TiVNbCo9 (P4mm)

This crystal was built from TiTaNbCo9 (P4mm; itself made from TiCo3 by substitution) by replacing Ta by V.

Structure relaxed by PBE in the program VASP. Also run on that structure: r2SCAN (Quantum ESPRESSO). Relaxed separately: the machine-learned potential MACE-MPA-0.

Computing times, on virtual CPUs of a shared server
Method | k-points | One run
PBE (VASP) | 9×9×3 | not given
r2SCAN (Quantum ESPRESSO) | 9×9×3 | 14 min on 8 CPUs
MACE-MPA-0 | n/a | under 1 s on 1 CPU
One run is the wall time to compute the 12-atom cell from scratch, at fixed geometry with those k-points, plus any analysis of its bands, orbitals and charges, which differs between methods.

The density of states is a broadened average over interpolated bands, and can be 20% or more from the value at the Fermi level itself. The properties listed below are for a state with no moment on Co.

{"space_group": "P4mm (No. 99)", "abc_angstrom": [3.574, 3.574, 10.703], "angles": [90, 90, 90], "sites": [["Ti", "1a", 0, 0, 0.33], ["Co", "1b", 0.5, 0.5, 0.0011], ["Co", "2c", 0, 0.5, 0.1604], ["Co", "1b", 0.5, 0.5, 0.3299], ["Co", "2c", 0, 0.5, 0.4968], ["Co", "1b", 0.5, 0.5, 0.6694], ["Co", "2c", 0, 0.5, 0.8424], ["Nb", "1a", 0, 0, 0.6671], ["V", "1a", 0, 0, 0.0032]]}

Method | Formation energy (eV/atom) | Volume per atom (Å³) | Bulk modulus (GPa) | Density of states within 0.4 eV of E_F (states/eV per atom)
PBE | −0.204 | 11.39 | n/a | 1.17
MACE-MPA-0 | −0.198 | 11.62 | 209 | n/a
r2SCAN | n/a | n/a | n/a | 1.05

It has no band gap in PBE, and the states at the Fermi level are mainly Co d.

At 0 K, MACE-MPA-0 finds no imaginary vibration in a supercell of 48 atoms.